Relaxed structures: Cu2InGaSe4

In Cu2InGaSe4, one Cu atom in 8 (site 1 of 2) was replaced by Mg or Pb. All runs used one cell of 32 atoms, in which the atoms and the lattice relaxed.

Mg substituting for Cu (site 1 of 2) in Cu2InGaSe4 (I-4), 1 in 8, relaxed in PBEsol (Quantum ESPRESSO):
{"group": "I-4", "cell": {"a": 8.08, "c": 22.863}, "sites": [["Cu", "2b", 0, 0, 0.5], ["Cu", "2c", 0, 0.5, 0.25], ["Cu", "2d", 0, 0.5, 0.75], ["Cu", "8g", 0.2446, 0.2504, 0.3739], ["Ga", "4e", 0, 0, 0.2492], ["Ga", "4f", 0, 0.5, 0.0028], ["In", "8g", 0.2421, 0.752, 0.3718], ["Mg", "2a", 0, 0, 0], ["Se", "8g", 0.0158, 0.2611, 0.936], ["Se", "8g", 0.0182, 0.2435, 0.4403], ["Se", "8g", 0.0193, 0.7458, 0.1909], ["Se", "8g", 0.0206, 0.7476, 0.6919]]}

Pb substituting for Cu (site 1 of 2) in Cu2InGaSe4 (I-4), 1 in 8, relaxed in PBEsol (Quantum ESPRESSO):
{"group": "I-4", "cell": {"a": 8.161, "c": 22.937}, "sites": [["Cu", "2b", 0, 0, 0.5], ["Cu", "2c", 0, 0.5, 0.25], ["Cu", "2d", 0, 0.5, 0.75], ["Cu", "8g", 0.2319, 0.2486, 0.3712], ["Ga", "4e", 0, 0, 0.2456], ["Ga", "4f", 0, 0.5, 0.0002], ["In", "8g", 0.2365, 0.7581, 0.3702], ["Pb", "2a", 0, 0, 0], ["Se", "8g", 0.0159, 0.7428, 0.1899], ["Se", "8g", 0.0164, 0.2444, 0.4415], ["Se", "8g", 0.0187, 0.2832, 0.9264], ["Se", "8g", 0.0214, 0.7526, 0.6949]]}
